Relaxed structures: NaSbO3

In NaSbO3, a fraction x of the Sb atoms was replaced by Bi. Every composition used one cell of 10 atoms with 2 of these sites, and the atoms and the lattice relaxed.

Na2BiSbO6 (R3), relaxed in r2SCAN (VASP):
{"group": "R3", "cell": {"a": 5.458, "c": 15.819}, "sites": [["Bi", "3a", 0, 0, 0.1577], ["Na", "3a", 0, 0, 0.3593], ["Na", "3a", 0, 0, 0.638], ["O", "9b", 0.0012, 0.6157, 0.5735], ["O", "9b", 0.0266, 0.3035, 0.7612], ["Sb", "3a", 0, 0, 0.8409]]}
